Monoclinic Ca3Mg2Al7 from first principles

The starting structure is a calculated one from the Alexandria database (agm005621740).

How was it computed?
PBEsol: plane-wave DFT (our DFT code), gave the structure
HSE06: hybrid DFT (our DFT code), at the PBEsol geometry
PET-MAD-S 1.6: machine-learned potential, relaxed for itself

Computing times, on virtual CPUs of a shared AMD EPYC server
Method | k-points | One run
PBEsol (our DFT code) | 7×7×4 | 58 s on 1 CPU
r2SCAN (VASP) | 7×7×4 | not given
MS-B86bl (VASP) | 7×7×4 | not given
HSE06 (our DFT code) | 7×7×4 | 54 s on 6 CPUs
HSE03 (our DFT code) | 7×7×4 | 56 s on 6 CPUs
PET-MAD-S 1.6 | n/a | under 1 s on 1 CPU
One run is the wall time to compute the 12-atom cell from scratch, at fixed geometry with those k-points, plus any analysis of its bands, orbitals and charges, which differs between methods.

The relaxed crystal lies within 0.1 Å of the higher symmetry R-3m. In a test of crystals so near a higher symmetry, about one in twenty had stopped over 1 meV per atom short of its minimum. HSE06 tends to make a metal's bands too wide and its moments too large, so a GGA is often nearer to measurement. The density of states is a broadened average over interpolated bands, and can be 20% or more from the value at the Fermi level itself.

Where are the atoms?
The crystal is monoclinic (C2/m). Its primitive cell in extended XYZ format, in Å:
12
Lattice="2.837 -4.9125 -0.0046 5.6728 -0.0007 -0.0046 -2.8439 1.642 9.0903" pbc="T T T"
Mg 2.837 -1.638 0.035
Mg 2.829 -1.633 9.047
Al 2.833 -1.636 4.541
Al 1.387 -0.801 6.741
Al 4.278 -2.47 2.34
Al 2.835 -3.302 6.74
Al 2.831 0.031 2.341
Al 4.277 -0.805 6.74
Al 1.389 -2.467 2.341
Ca 0 0 0
Ca -0.004 0.002 3.875
Ca 5.67 -3.273 5.207

What does the calculation predict?
Property | Method and value
Formation energy (eV/atom) | PBEsol gives −0.233, PET-MAD-S 1.6 gives −0.249
Volume per atom (Å³) | PBEsol gives 21.10, PET-MAD-S 1.6 gives 21.47
Bulk modulus (GPa) | PBEsol gives 55, PET-MAD-S 1.6 gives 54
Density of states within 0.4 eV of E_F (states/eV per atom) | PBEsol gives 0.42, HSE06 gives 0.35
Shear modulus (GPa) | PBEsol gives 37, PET-MAD-S 1.6 gives 34
Debye temperature from elasticity (K) | PBEsol gives 471, PET-MAD-S 1.6 gives 456

It has no band gap in PBEsol. It has none in HSE06 or HSE03 either.

What is known of its stability?
At 0 K, PBEsol finds no imaginary vibration at the zone centre.